Relaxed structures: Sc2S3

Films of Sc2S3 with (010) faces were cut to different thicknesses. Each has the bulk's composition, and bare surfaces. The in-plane lattice was held at the bulk's, and all atoms relaxed.

Sc2S3 (Fddd), relaxed in r2SCAN+rVV10:
{"group": "Fddd", "origin": 2, "cell": {"a": 7.374, "b": 10.368, "c": 22.023}, "sites": [["S", "16e", 0.1171, 0.375, 0.875], ["S", "32h", 0.1177, 0.3712, 0.706], ["Sc", "16g", 0.125, 0.125, 0.3727], ["Sc", "16g", 0.125, 0.125, 0.5414]]}

The (010) surface of Sc2S3 (Fddd), 5.1 Å film, relaxed in HSE06:
20
Lattice="11.6503 -0.0044 0 -2.3583 7.032 0 0 0 15.6324" pbc="T T F"
S 7.512 0.4 6.231
S 1.78 6.628 6.231
S 11.105 1.605 6.428
S -1.813 5.422 6.428
S 3.022 2.874 6.513
S 6.27 4.154 6.513
Sc 1.78 0.545 6.634
Sc 7.512 6.483 6.634
Sc 5.365 1.669 6.772
Sc 3.927 5.359 6.772
Sc 10.931 1.841 8.861
Sc -1.639 5.187 8.861
Sc 2.866 2.969 8.999
Sc 6.426 4.058 8.999
S 1.624 0.64 9.119
S 7.668 6.388 9.119
S 5.191 1.904 9.204
S 4.101 5.124 9.204
S 8.784 3.11 9.402
S 0.508 3.918 9.402

The (010) surface of Sc2S3 (Fddd), 5.1 Å film, relaxed in PBEsol:
20
Lattice="11.5115 0 0 -2.3276 6.9404 0 0 0 15.6324" pbc="T T F"
S 7.434 0.432 6.254
S 1.75 6.508 6.254
S -0.537 1.613 6.439
S 9.721 5.327 6.439
S 2.968 2.848 6.522
S 6.216 4.092 6.522
Sc 1.764 0.536 6.638
Sc 7.42 6.405 6.638
Sc 5.287 1.65 6.778
Sc 3.897 5.29 6.778
Sc 10.816 1.82 8.854
Sc -1.632 5.121 8.854
Sc 2.828 2.935 8.994
Sc 6.356 4.006 8.994
S 1.624 0.622 9.111
S 7.56 6.318 9.111
S 5.129 1.857 9.194
S 4.055 5.083 9.194
S 8.669 3.038 9.379
S 0.515 3.902 9.379

The (010) surface of Sc2S3 (Fddd), 5.1 Å film, relaxed in r2SCAN:
20
Lattice="11.6616 0.0006 0 -2.3576 7.0299 0 0 0 15.6324" pbc="T T F"
S 7.523 0.418 6.244
S 1.781 6.613 6.244
S 11.117 1.617 6.429
S -1.813 5.413 6.429
S 3.018 2.879 6.514
S 6.286 4.151 6.514
Sc 1.786 0.542 6.632
Sc 7.518 6.488 6.632
Sc 5.365 1.67 6.771
Sc 3.939 5.36 6.771
Sc 10.948 1.846 8.862
Sc -1.644 5.185 8.862
Sc 2.866 2.973 9
Sc 6.438 4.058 9
S 1.634 0.636 9.119
S 7.67 6.395 9.119
S 5.197 1.899 9.203
S 4.107 5.132 9.203
S 8.79 3.098 9.389
S 0.514 3.933 9.389

The (010) surface of Sc2S3 (Fddd), 5.1 Å film, relaxed in r2SCAN+rVV10:
20
Lattice="11.613 0.0057 0 -2.3447 6.9915 0 0 0 15.6324" pbc="T T F"
S 7.497 0.431 6.241
S 1.772 6.566 6.241
S -0.542 1.622 6.431
S 9.811 5.375 6.431
S 2.998 2.87 6.514
S 6.27 4.127 6.514
Sc 1.777 0.538 6.63
Sc 7.491 6.459 6.63
Sc 5.338 1.664 6.769
Sc 3.93 5.333 6.769
Sc 10.909 1.84 8.864
Sc -1.641 5.157 8.864
Sc 2.857 2.961 9.003
Sc 6.411 4.037 9.003
S 1.636 0.628 9.118
S 7.633 6.369 9.118
S 5.177 1.877 9.201
S 4.092 5.12 9.201
S 8.751 3.073 9.392
S 0.518 3.924 9.392

The (010) surface of Sc2S3 (Fddd), 7.7 Å film, relaxed in HSE06:
30
Lattice="11.6503 -0.0044 0 -2.3583 7.032 0 0 0 18.2019" pbc="T T F"
S 7.5 0.387 6.115
S 1.792 6.64 6.115
S -0.528 1.62 6.545
S 3.048 2.865 6.523
S 6.244 4.163 6.523
S 9.82 5.408 6.545
Sc 1.738 0.523 6.638
Sc 5.38 1.684 6.615
Sc 3.912 5.344 6.615
Sc 7.554 6.505 6.638
S 1.717 0.625 9.111
Sc 11.037 1.746 9.101
S 5.218 1.807 9.101
Sc 2.872 2.919 9.101
S 8.724 2.975 9.091
S 0.568 4.053 9.091
Sc 6.42 4.109 9.101
S 4.074 5.22 9.101
Sc -1.745 5.282 9.101
S 7.575 6.403 9.111
Sc 5.164 1.611 11.587
Sc 8.77 2.881 11.564
Sc 0.522 4.146 11.564
Sc 4.128 5.416 11.587
S -0.624 1.905 11.657
S 2.98 3.068 11.679
S 6.312 3.959 11.679
S 9.916 5.122 11.657
S 7.396 0.697 12.086
S 1.896 6.331 12.086

The (010) surface of Sc2S3 (Fddd), 7.7 Å film, relaxed in PBEsol:
30
Lattice="11.5115 0 0 -2.3276 6.9404 0 0 0 18.2019" pbc="T T F"
S 7.425 0.419 6.16
S 1.759 6.522 6.16
S 2.99 2.836 6.542
S 6.194 4.104 6.542
S -0.523 1.623 6.569
Sc 5.303 1.667 6.64
Sc 3.881 5.274 6.64
S 9.707 5.317 6.569
Sc 1.722 0.515 6.665
Sc 7.462 6.426 6.665
S 1.716 0.603 9.128
Sc 10.912 1.729 9.101
S 5.166 1.76 9.101
Sc 2.835 2.881 9.101
S 8.615 2.917 9.074
S 0.569 4.023 9.074
Sc 6.349 4.06 9.101
Sc -1.728 5.211 9.101
S 4.018 5.181 9.101
S 7.468 6.337 9.128
Sc 8.664 2.843 11.537
Sc 0.52 4.098 11.537
Sc 5.112 1.603 11.561
S -0.602 1.86 11.632
S 9.786 5.081 11.632
Sc 4.072 5.337 11.561
S 2.932 3.01 11.66
S 6.252 3.93 11.66
S 7.34 0.672 12.042
S 1.844 6.268 12.042

The (010) surface of Sc2S3 (Fddd), 7.7 Å film, relaxed in r2SCAN:
30
Lattice="11.6616 0.0006 0 -2.3576 7.0299 0 0 0 18.2019" pbc="T T F"
S 7.511 0.407 6.131
S 1.793 6.624 6.131
S -0.53 1.625 6.542
S 3.042 2.87 6.52
S 6.262 4.161 6.52
S 9.834 5.405 6.542
Sc 1.741 0.524 6.633
Sc 5.378 1.685 6.616
Sc 3.926 5.345 6.616
Sc 7.563 6.507 6.633
S 1.723 0.621 9.11
Sc 11.047 1.75 9.101
S 5.226 1.803 9.101
Sc 2.872 2.918 9.101
S 8.734 2.972 9.092
S 0.57 4.058 9.092
Sc 6.432 4.112 9.101
S 4.078 5.228 9.101
Sc -1.743 5.281 9.101
S 7.581 6.409 9.11
Sc 5.176 1.617 11.586
Sc 8.778 2.884 11.569
Sc 0.526 4.147 11.569
Sc 4.128 5.413 11.586
S -0.622 1.899 11.66
S 2.979 3.06 11.682
S 6.325 3.971 11.682
S 9.926 5.132 11.66
S 7.417 0.689 12.071
S 1.887 6.341 12.071

The (010) surface of Sc2S3 (Fddd), 7.7 Å film, relaxed in r2SCAN+rVV10:
30
Lattice="11.613 0.0057 0 -2.3447 6.9915 0 0 0 18.2019" pbc="T T F"
S 7.486 0.421 6.138
S 1.782 6.576 6.138
S -0.527 1.631 6.547
S 3.022 2.859 6.523
S 6.246 4.138 6.523
S 9.795 5.366 6.547
Sc 1.735 0.518 6.637
Sc 5.352 1.68 6.619
Sc 3.916 5.317 6.619
Sc 7.534 6.479 6.637
S 1.726 0.612 9.114
Sc 11.007 1.747 9.101
S 5.209 1.783 9.101
Sc 2.862 2.904 9.101
S 8.695 2.949 9.088
S 0.573 4.048 9.088
Sc 6.407 4.093 9.101
S 4.059 5.214 9.101
Sc -1.738 5.25 9.101
S 7.542 6.386 9.114
Sc 5.158 1.615 11.583
Sc 8.745 2.869 11.565
Sc 0.524 4.129 11.565
Sc 4.11 5.383 11.583
S -0.609 1.877 11.655
S 2.963 3.037 11.679
S 6.306 3.96 11.679
S 9.878 5.12 11.655
S 7.398 0.682 12.064
S 1.87 6.315 12.064

The (010) surface of Sc2S3 (Fddd), 10.3 Å film, relaxed in HSE06:
40
Lattice="11.6503 -0.0044 0 -2.3583 7.032 0 0 0 20.7713" pbc="T T F"
S 7.499 0.39 6.138
S 1.793 6.638 6.138
S -0.535 1.615 6.466
S 3.048 2.868 6.504
S 6.244 4.16 6.504
S 9.827 5.413 6.466
Sc 1.764 0.541 6.581
Sc 7.528 6.487 6.581
Sc 5.376 1.684 6.668
Sc 3.916 5.343 6.668
S 1.69 0.622 9.048
Sc 11.015 1.756 8.963
Sc -1.723 5.271 8.963
S 7.602 6.406 9.048
S 5.224 1.825 9.143
Sc 2.895 2.918 9.086
S 8.751 3.003 9.131
S 0.541 4.025 9.131
Sc 6.397 4.109 9.086
S 4.067 5.203 9.143
S -0.601 1.827 11.629
S 2.926 3.005 11.64
S 6.366 4.023 11.64
S 9.893 5.201 11.629
S 7.515 0.62 11.724
Sc 8.72 2.916 11.686
Sc 0.572 4.111 11.686
S 1.777 6.408 11.724
Sc 5.19 1.758 11.808
Sc 4.102 5.269 11.808
Sc -0.449 1.687 14.104
Sc 9.741 5.341 14.104
Sc 7.589 0.539 14.19
Sc 1.703 6.489 14.19
S 5.29 1.613 14.306
S 8.874 2.866 14.267
S 0.418 4.162 14.267
S 4.002 5.415 14.306
S 1.674 0.392 14.633
S 7.618 6.635 14.633

The (010) surface of Sc2S3 (Fddd), 10.3 Å film, relaxed in PBEsol:
40
Lattice="11.5115 0 0 -2.3276 6.9404 0 0 0 20.7713" pbc="T T F"
S 7.423 0.423 6.203
S 1.761 6.518 6.203
S -0.53 1.616 6.506
S 2.991 2.841 6.542
S 6.193 4.1 6.542
S 9.714 5.324 6.506
Sc 1.747 0.533 6.625
Sc 7.437 6.407 6.625
Sc 5.298 1.668 6.711
Sc 3.886 5.273 6.711
Sc 10.89 1.743 8.983
Sc -1.706 5.198 8.983
S 1.69 0.602 9.082
Sc 2.858 2.88 9.107
S 8.636 2.944 9.125
S 0.548 3.997 9.125
Sc 6.326 4.06 9.107
S 7.494 6.339 9.082
S 5.171 1.776 9.162
S 4.013 5.164 9.162
S -0.585 1.776 11.609
S 2.88 2.944 11.647
S 6.304 3.997 11.647
S 9.769 5.164 11.609
S 7.446 0.602 11.689
Sc 8.613 2.88 11.665
Sc 0.571 4.06 11.665
S 1.738 6.339 11.689
Sc 5.135 1.743 11.788
Sc 4.049 5.198 11.788
Sc 7.503 0.533 14.146
Sc -0.458 1.667 14.061
Sc 9.642 5.273 14.061
Sc 1.681 6.407 14.146
S 8.747 2.841 14.229
S 0.437 4.1 14.229
S 5.226 1.617 14.265
S 3.958 5.324 14.265
S 1.667 0.423 14.569
S 7.517 6.518 14.569

The (010) surface of Sc2S3 (Fddd), 10.3 Å film, relaxed in r2SCAN:
40
Lattice="11.6616 0.0006 0 -2.3576 7.0299 0 0 0 20.7713" pbc="T T F"
S 7.511 0.41 6.153
S 1.793 6.621 6.153
S -0.537 1.62 6.465
S 3.043 2.873 6.5
S 6.261 4.157 6.5
S 9.841 5.41 6.465
Sc 1.769 0.541 6.578
Sc 7.535 6.489 6.578
Sc 5.375 1.686 6.667
Sc 3.929 5.344 6.667
S 1.697 0.619 9.047
Sc 11.026 1.763 8.962
Sc -1.722 5.268 8.962
S 7.607 6.412 9.047
S 5.231 1.82 9.141
Sc 2.895 2.92 9.084
S 8.759 3 9.127
S 0.545 4.03 9.127
Sc 6.409 4.111 9.084
S 4.073 5.21 9.141
S -0.599 1.82 11.63
S 2.928 3 11.645
S 6.376 4.031 11.645
S 9.903 5.21 11.63
S 7.528 0.619 11.724
Sc 8.726 2.92 11.687
Sc 0.578 4.111 11.687
S 1.776 6.411 11.724
Sc 5.195 1.762 11.809
Sc 4.109 5.268 11.809
Sc -0.456 1.686 14.105
Sc 9.76 5.345 14.105
Sc 7.6 0.542 14.194
Sc 1.704 6.489 14.194
S 5.294 1.62 14.307
S 8.874 2.874 14.272
S 0.43 4.157 14.272
S 4.01 5.41 14.307
S 1.68 0.409 14.619
S 7.624 6.621 14.619

The (010) surface of Sc2S3 (Fddd), 10.3 Å film, relaxed in r2SCAN+rVV10:
40
Lattice="11.613 0.0057 0 -2.3447 6.9915 0 0 0 20.7713" pbc="T T F"
S 7.485 0.424 6.167
S 1.783 6.573 6.167
S -0.534 1.625 6.474
S 3.023 2.863 6.509
S 6.245 4.134 6.509
S 9.802 5.372 6.474
Sc 1.761 0.536 6.587
Sc 7.508 6.461 6.587
Sc 5.349 1.681 6.675
Sc 3.92 5.317 6.675
Sc 10.985 1.759 8.969
Sc -1.717 5.238 8.969
S 1.7 0.609 9.059
S 5.215 1.801 9.147
Sc 2.885 2.904 9.091
S 8.718 2.977 9.124
S 0.55 4.021 9.124
Sc 6.383 4.093 9.091
S 4.053 5.196 9.147
S 7.568 6.388 9.059
S -0.591 1.798 11.624
S 2.911 2.974 11.648
S 6.357 4.023 11.648
S 9.86 5.199 11.624
S 7.507 0.612 11.713
Sc 8.692 2.907 11.68
Sc 0.577 4.09 11.68
S 1.762 6.385 11.713
Sc 5.179 1.756 11.802
Sc 4.09 5.241 11.802
Sc -0.458 1.678 14.096
Sc 9.726 5.32 14.096
Sc 7.567 0.539 14.184
Sc 1.701 6.459 14.184
S 5.273 1.628 14.298
S 8.83 2.866 14.263
S 0.439 4.132 14.263
S 3.996 5.369 14.298
S 1.679 0.421 14.604
S 7.59 6.576 14.604
